Relaxed structures: KCoO2

In KCoO2, every K atom was replaced by Na or Cs. Each began in the structure of KCoO2, and the atoms and the lattice relaxed within its symmetry.

KCoO2 (P4/nmm), spin-polarized, not the ground state, relaxed in rev-vdW-DF2+U (VASP):
{"group": "P4/nmm", "origin": 2, "cell": {"a": 3.82, "c": 7.864}, "sites": [["Co", "2c", 0.25, 0.25, 0.0918], ["K", "2c", 0.25, 0.25, 0.6593], ["O", "2a", 0.25, 0.75, 0], ["O", "2c", 0.25, 0.25, 0.3121]]}

KCoO2 (P4/nmm), spin-polarized, not the ground state, relaxed in r2SCAN-L (VASP):
{"group": "P4/nmm", "origin": 2, "cell": {"a": 3.826, "c": 7.864}, "sites": [["Co", "2c", 0.25, 0.25, 0.0938], ["K", "2c", 0.25, 0.25, 0.6633], ["O", "2a", 0.25, 0.75, 0], ["O", "2c", 0.25, 0.25, 0.3148]]}

KCoO2 (P4/nmm), spin-polarized, not the ground state, relaxed in HISS (our DFT code):
{"group": "P4/nmm", "origin": 2, "cell": {"a": 3.781, "c": 7.978}, "sites": [["Co", "2c", 0.25, 0.25, 0.0923], ["K", "2c", 0.25, 0.25, 0.6535], ["O", "2a", 0.25, 0.75, 0], ["O", "2c", 0.25, 0.25, 0.3064]]}

KCoO2 (P4/nmm), spin-polarized, not the ground state, relaxed in LDA+U (SIESTA):
{"group": "P4/nmm", "origin": 2, "cell": {"a": 3.753, "c": 7.75}, "sites": [["Co", "2c", 0.25, 0.25, 0.0944], ["K", "2c", 0.25, 0.25, 0.6573], ["O", "2a", 0.25, 0.75, 0], ["O", "2c", 0.25, 0.25, 0.3177]]}

NaCoO2 (P4/nmm), spin-polarized, not the ground state, unstable to distortion according to a learned potential, relaxed in HSE06 (our DFT code):
{"group": "P4/nmm", "origin": 2, "cell": {"a": 3.654, "c": 7.604}, "sites": [["Co", "2c", 0.25, 0.25, 0.1062], ["Na", "2c", 0.25, 0.25, 0.6353], ["O", "2a", 0.25, 0.75, 0], ["O", "2c", 0.25, 0.25, 0.3332]]}

NaCoO2 (P4/nmm), spin-polarized, not the ground state, unstable to distortion according to a learned potential, relaxed in PBEsol (our DFT code):
{"group": "P4/nmm", "origin": 2, "cell": {"a": 3.64, "c": 7.551}, "sites": [["Co", "2c", 0.25, 0.25, 0.107], ["Na", "2c", 0.25, 0.25, 0.6419], ["O", "2a", 0.25, 0.75, 0], ["O", "2c", 0.25, 0.25, 0.3371]]}

NaCoO2 (P4/nmm), spin-polarized, not the ground state, unstable to distortion according to a learned potential, relaxed in r2SCAN (our DFT code):
{"group": "P4/nmm", "origin": 2, "cell": {"a": 3.651, "c": 7.56}, "sites": [["Co", "2c", 0.25, 0.25, 0.1074], ["Na", "2c", 0.25, 0.25, 0.6397], ["O", "2a", 0.25, 0.75, 0], ["O", "2c", 0.25, 0.25, 0.3366]]}

NaCoO2 (P4/nmm), spin-polarized, not the ground state, unstable to distortion according to a learned potential, relaxed in rev-vdW-DF2+U (VASP):
{"group": "P4/nmm", "origin": 2, "cell": {"a": 3.667, "c": 7.552}, "sites": [["Co", "2c", 0.25, 0.25, 0.1052], ["Na", "2c", 0.25, 0.25, 0.6404], ["O", "2a", 0.25, 0.75, 0], ["O", "2c", 0.25, 0.25, 0.3351]]}

NaCoO2 (P4/nmm), spin-polarized, not the ground state, unstable to distortion according to a learned potential, relaxed in HISS (our DFT code):
{"group": "P4/nmm", "origin": 2, "cell": {"a": 3.634, "c": 7.589}, "sites": [["Co", "2c", 0.25, 0.25, 0.1059], ["Na", "2c", 0.25, 0.25, 0.6331], ["O", "2a", 0.25, 0.75, 0], ["O", "2c", 0.25, 0.25, 0.3319]]}

CsCoO2 (P4/nmm), spin-polarized, not the ground state, relaxed in PBEsol (our DFT code) (doubtful: it relaxed to a cell whose proportions differ from the given one's by over 8%):
{"group": "P4/nmm", "origin": 2, "cell": {"a": 3.906, "c": 8.879}, "sites": [["Co", "2c", 0.25, 0.25, 0.0747], ["Cs", "2c", 0.25, 0.25, 0.6639], ["O", "2a", 0.25, 0.75, 0], ["O", "2c", 0.25, 0.25, 0.2697]]}

CsCoO2 (P4/nmm), spin-polarized, not the ground state, relaxed in r2SCAN (our DFT code):
{"group": "P4/nmm", "origin": 2, "cell": {"a": 3.935, "c": 9.009}, "sites": [["Co", "2c", 0.25, 0.25, 0.0737], ["Cs", "2c", 0.25, 0.25, 0.6624], ["O", "2a", 0.25, 0.75, 0], ["O", "2c", 0.25, 0.25, 0.2653]]}

CsCoO2 (P4/nmm), spin-polarized, not the ground state, relaxed in rev-vdW-DF2+U (VASP) (doubtful: it relaxed to a cell whose proportions differ from the given one's by over 8%):
{"group": "P4/nmm", "origin": 2, "cell": {"a": 3.946, "c": 8.808}, "sites": [["Co", "2c", 0.25, 0.25, 0.0738], ["Cs", "2c", 0.25, 0.25, 0.6585], ["O", "2a", 0.25, 0.75, 0], ["O", "2c", 0.25, 0.25, 0.2702]]}

CsCoO2 (P4/nmm), spin-polarized, not the ground state, relaxed in r2SCAN+rVV10 (our DFT code) (doubtful: it relaxed to a cell whose proportions differ from the given one's by over 8%):
{"group": "P4/nmm", "origin": 2, "cell": {"a": 3.929, "c": 8.753}, "sites": [["Co", "2c", 0.25, 0.25, 0.0749], ["Cs", "2c", 0.25, 0.25, 0.6582], ["O", "2a", 0.25, 0.75, 0], ["O", "2c", 0.25, 0.25, 0.2719]]}

CsCoO2 (P4/nmm), spin-polarized, not the ground state, relaxed in HISS (our DFT code):
{"group": "P4/nmm", "origin": 2, "cell": {"a": 3.866, "c": 9.475}, "sites": [["Co", "2c", 0.25, 0.25, 0.0721], ["Cs", "2c", 0.25, 0.25, 0.6642], ["O", "2a", 0.25, 0.75, 0], ["O", "2c", 0.25, 0.25, 0.2525]]}

CsCoO2 (P4/nmm), spin-polarized, not the ground state, relaxed in LDA+U (SIESTA) (doubtful: it relaxed to a cell whose proportions differ from the given one's by over 8%):
{"group": "P4/nmm", "origin": 2, "cell": {"a": 3.881, "c": 8.532}, "sites": [["Co", "2c", 0.25, 0.25, 0.0763], ["Cs", "2c", 0.25, 0.25, 0.657], ["O", "2a", 0.25, 0.75, 0], ["O", "2c", 0.25, 0.25, 0.2791]]}
